Relaxed structures: VMn2Al

The amount of Ni in VMn2Al was varied, by putting it in place of one Al atom in cells of 32 and 16 atoms. In each cell the atoms and the lattice relaxed.

VMn2Al (Fm-3m), spin-polarized, relaxed in r2SCAN (VASP) (doubtful):
{"group": "Fm-3m", "cell": {"a": 6.059}, "sites": [["Al", "4a", 0, 0, 0], ["Mn", "8c", 0.25, 0.25, 0.25], ["V", "4b", 0, 0, 0.5]]}

Ni substituting for Al in VMn2Al (Fm-3m), 12.5% Ni, spin-polarized, relaxed in r2SCAN (VASP) (doubtful):
{"group": "Fm-3m", "cell": {"a": 12.079}, "sites": [["Al", "4b", 0, 0, 0.5], ["Al", "24d", 0, 0.25, 0.25], ["Mn", "32f", 0.123, 0.123, 0.123], ["Mn", "32f", 0.125, 0.125, 0.375], ["Ni", "4a", 0, 0, 0], ["V", "8c", 0.25, 0.25, 0.25], ["V", "24e", 0, 0, 0.2504]]}

Ni substituting for Al in VMn2Al (Fm-3m), 12.5% Ni, spin-polarized, relaxed in PBEsol (Quantum ESPRESSO) (doubtful):
{"group": "Fm-3m", "cell": {"a": 11.467}, "sites": [["Al", "4b", 0, 0, 0.5], ["Al", "24d", 0, 0.25, 0.25], ["Mn", "32f", 0.1236, 0.1236, 0.1236], ["Mn", "32f", 0.125, 0.125, 0.375], ["Ni", "4a", 0, 0, 0], ["V", "8c", 0.25, 0.25, 0.25], ["V", "24e", 0, 0, 0.25]]}

Ni substituting for Al in VMn2Al (Fm-3m), 25% Ni, spin-polarized, relaxed in r2SCAN (VASP) (doubtful):
{"group": "Pm-3m", "cell": {"a": 6.025}, "sites": [["Al", "3c", 0, 0.5, 0.5], ["Mn", "8g", 0.2465, 0.2465, 0.2465], ["Ni", "1a", 0, 0, 0], ["V", "1b", 0.5, 0.5, 0.5], ["V", "3d", 0, 0, 0.5]]}

Ni substituting for Al in VMn2Al (Fm-3m), 25% Ni, spin-polarized, relaxed in PBEsol (Quantum ESPRESSO) (doubtful):
{"group": "Pm-3m", "cell": {"a": 5.73}, "sites": [["Al", "3c", 0, 0.5, 0.5], ["Mn", "8g", 0.247, 0.247, 0.247], ["Ni", "1a", 0, 0, 0], ["V", "1b", 0.5, 0.5, 0.5], ["V", "3d", 0, 0, 0.5]]}
